Relaxed structures: Ni2As

Films of Ni2As with (111) faces were cut to different thicknesses. Each has the bulk's composition, and bare surfaces. The in-plane lattice was held at the bulk's, and all atoms relaxed.

Ni2As (Fm-3m), relaxed in PBEsol (our DFT code):
{"group": "Fm-3m", "cell": {"a": 5.397}, "sites": [["As", "4a", 0, 0, 0], ["Ni", "8c", 0.25, 0.25, 0.25]]}

Ni2As (Fm-3m), relaxed in SOGGA (VASP):
{"group": "Fm-3m", "cell": {"a": 5.383}, "sites": [["As", "4a", 0, 0, 0], ["Ni", "8c", 0.25, 0.25, 0.25]]}

Ni2As (Fm-3m), relaxed in r2SCAN+rVV10 (our DFT code):
{"group": "Fm-3m", "cell": {"a": 5.403}, "sites": [["As", "4a", 0, 0, 0], ["Ni", "8c", 0.25, 0.25, 0.25]]}

The (111) surface of Ni2As (Fm-3m), 6.2 Å film, relaxed in r2SCAN (our DFT code):
6
Lattice="3.833 0 0 -1.9165 3.3195 0 0 0 17.6737" pbc="T T F"
As 0 2.213 6.957
Ni 0 0 7.536
Ni 1.917 1.106 8.37
Ni 0 2.213 9.304
Ni 0 0 10.137
As 1.917 1.106 10.716

The (111) surface of Ni2As (Fm-3m), 6.2 Å film, relaxed in PBEsol (our DFT code):
6
Lattice="3.8161 0 0 -1.908 3.3048 0 0 0 17.6737" pbc="T T F"
As 0 2.203 6.95
Ni 0 0 7.541
Ni 1.908 1.102 8.375
Ni 0 2.203 9.299
Ni 0 0 10.133
As 1.908 1.102 10.724

The (111) surface of Ni2As (Fm-3m), 6.2 Å film, relaxed in SOGGA (VASP):
6
Lattice="3.8064 0 0 -1.9032 3.2964 0 0 0 17.6737" pbc="T T F"
As 0 2.198 6.956
Ni 0 0 7.551
Ni 1.903 1.099 8.372
Ni 0 2.198 9.302
Ni 0 0 10.123
As 1.903 1.099 10.717

The (111) surface of Ni2As (Fm-3m), 6.2 Å film, relaxed in r2SCAN+rVV10 (our DFT code):
6
Lattice="3.8203 0 0 -1.9102 3.3085 0 0 0 17.6737" pbc="T T F"
As 0 2.206 6.95
Ni 0 0 7.544
Ni 1.91 1.103 8.377
Ni 0 2.206 9.297
Ni 0 0 10.13
As 1.91 1.103 10.724

The (111) surface of Ni2As (Fm-3m), 9.3 Å film, relaxed in r2SCAN (our DFT code):
9
Lattice="3.833 0 0 -1.9165 3.3195 0 0 0 20.7895" pbc="T T F"
As 0 2.213 6.975
Ni 0 0 7.301
Ni 1.917 1.106 8.151
Ni 0 2.213 9.48
As 1.917 1.106 10.395
Ni 0 0 11.31
Ni 1.917 1.106 12.639
Ni 0 2.213 13.489
As 0 0 13.814

The (111) surface of Ni2As (Fm-3m), 9.3 Å film, relaxed in PBEsol (our DFT code):
9
Lattice="3.8161 0 0 -1.908 3.3048 0 0 0 20.7895" pbc="T T F"
As 0 2.203 6.963
Ni 0 0 7.347
Ni 1.908 1.102 8.162
Ni 0 2.203 9.475
As 1.908 1.102 10.395
Ni 0 0 11.314
Ni 1.908 1.102 12.627
Ni 0 2.203 13.442
As 0 0 13.827

The (111) surface of Ni2As (Fm-3m), 9.3 Å film, relaxed in SOGGA (VASP):
9
Lattice="3.8064 0 0 -1.9032 3.2964 0 0 0 20.7895" pbc="T T F"
As 0 2.198 6.968
Ni 0 0 7.379
Ni 1.903 1.099 8.168
Ni 0 2.198 9.475
As 1.903 1.099 10.395
Ni 0 0 11.315
Ni 1.903 1.099 12.622
Ni 0 2.198 13.411
As 0 0 13.821

The (111) surface of Ni2As (Fm-3m), 9.3 Å film, relaxed in r2SCAN+rVV10 (our DFT code):
9
Lattice="3.8203 0 0 -1.9102 3.3085 0 0 0 20.7895" pbc="T T F"
As 0 2.206 6.962
Ni 0 0 7.327
Ni 1.91 1.103 8.161
Ni 0 2.206 9.475
As 1.91 1.103 10.395
Ni 0 0 11.314
Ni 1.91 1.103 12.629
Ni 0 2.206 13.462
As 0 0 13.828

The (111) surface of Ni2As (Fm-3m), 12.5 Å film, relaxed in r2SCAN (our DFT code):
12
Lattice="3.833 0 0 -1.9165 3.3195 0 0 0 23.9053" pbc="T T F"
As 0 2.213 7.006
Ni 0 0 7.311
Ni 1.917 1.106 8.163
Ni 0 2.213 9.48
As 1.917 1.106 10.427
Ni 0 0 11.137
Ni 1.917 1.106 12.769
As 0 0 13.478
Ni 0 2.213 14.425
Ni 0 0 15.743
Ni 1.917 1.106 16.594
As 0 2.213 16.9

The (111) surface of Ni2As (Fm-3m), 12.5 Å film, relaxed in PBEsol (our DFT code):
12
Lattice="3.8161 0 0 -1.908 3.3048 0 0 0 23.9053" pbc="T T F"
As 0 2.203 7.007
Ni 0 0 7.375
Ni 1.908 1.102 8.19
Ni 0 2.203 9.489
As 1.908 1.102 10.44
Ni 0 0 11.134
Ni 1.908 1.102 12.772
As 0 0 13.465
Ni 0 2.203 14.416
Ni 0 0 15.715
Ni 1.908 1.102 16.531
As 0 2.203 16.899

The (111) surface of Ni2As (Fm-3m), 12.5 Å film, relaxed in SOGGA (VASP):
12
Lattice="3.8064 0 0 -1.9032 3.2964 0 0 0 23.9053" pbc="T T F"
As 0 2.198 7.016
Ni 0 0 7.413
Ni 1.903 1.099 8.203
Ni 0 2.198 9.492
As 1.903 1.099 10.447
Ni 0 0 11.131
Ni 1.903 1.099 12.774
As 0 0 13.459
Ni 0 2.198 14.413
Ni 0 0 15.703
Ni 1.903 1.099 16.493
As 0 2.198 16.889

The (111) surface of Ni2As (Fm-3m), 12.5 Å film, relaxed in r2SCAN+rVV10 (our DFT code):
12
Lattice="3.8203 0 0 -1.9102 3.3085 0 0 0 23.9053" pbc="T T F"
As 0 2.206 6.998
Ni 0 0 7.345
Ni 1.91 1.103 8.18
Ni 0 2.206 9.481
As 1.91 1.103 10.433
Ni 0 0 11.137
Ni 1.91 1.103 12.768
As 0 0 13.472
Ni 0 2.206 14.425
Ni 0 0 15.725
Ni 1.91 1.103 16.56
As 0 2.206 16.907

The (111) surface of Ni2As (Fm-3m), 15.6 Å film, relaxed in r2SCAN (our DFT code):
15
Lattice="3.833 0 0 -1.9165 3.3195 0 0 0 27.0211" pbc="T T F"
As 0 2.213 6.985
Ni 0 0 7.284
Ni 1.917 1.106 8.146
Ni 0 2.213 9.465
As 1.917 1.106 10.412
Ni 0 0 11.153
Ni 1.917 1.106 12.743
As 0 0 13.511
Ni 0 2.213 14.278
Ni 0 0 15.868
As 0 2.213 16.61
Ni 1.917 1.106 17.556
Ni 0 2.213 18.875
Ni 0 0 19.737
As 1.917 1.106 20.036

The (111) surface of Ni2As (Fm-3m), 15.6 Å film, relaxed in PBEsol (our DFT code):
15
Lattice="3.8161 0 0 -1.908 3.3048 0 0 0 27.0211" pbc="T T F"
As 0 2.203 6.986
Ni 0 0 7.351
Ni 1.908 1.102 8.178
Ni 0 2.203 9.478
As 1.908 1.102 10.43
Ni 0 0 11.163
Ni 1.908 1.102 12.749
As 0 0 13.511
Ni 0 2.203 14.272
Ni 0 0 15.858
As 0 2.203 16.592
Ni 1.908 1.102 17.543
Ni 0 2.203 18.843
Ni 0 0 19.67
As 1.908 1.102 20.035

The (111) surface of Ni2As (Fm-3m), 15.6 Å film, relaxed in SOGGA (VASP):
15
Lattice="3.8064 0 0 -1.9032 3.2964 0 0 0 27.0211" pbc="T T F"
As 0 2.198 6.998
Ni 0 0 7.389
Ni 1.903 1.099 8.191
Ni 0 2.198 9.484
As 1.903 1.099 10.437
Ni 0 0 11.167
Ni 1.903 1.099 12.751
As 0 0 13.511
Ni 0 2.198 14.27
Ni 0 0 15.854
As 0 2.198 16.584
Ni 1.903 1.099 17.538
Ni 0 2.198 18.83
Ni 0 0 19.632
As 1.903 1.099 20.023

The (111) surface of Ni2As (Fm-3m), 15.6 Å film, relaxed in r2SCAN+rVV10 (our DFT code):
15
Lattice="3.8203 0 0 -1.9102 3.3085 0 0 0 27.0211" pbc="T T F"
As 0 2.206 6.982
Ni 0 0 7.324
Ni 1.91 1.103 8.169
Ni 0 2.206 9.472
As 1.91 1.103 10.423
Ni 0 0 11.16
Ni 1.91 1.103 12.745
As 0 0 13.511
Ni 0 2.206 14.276
Ni 0 0 15.861
As 0 2.206 16.598
Ni 1.91 1.103 17.549
Ni 0 2.206 18.852
Ni 0 0 19.697
As 1.91 1.103 20.04
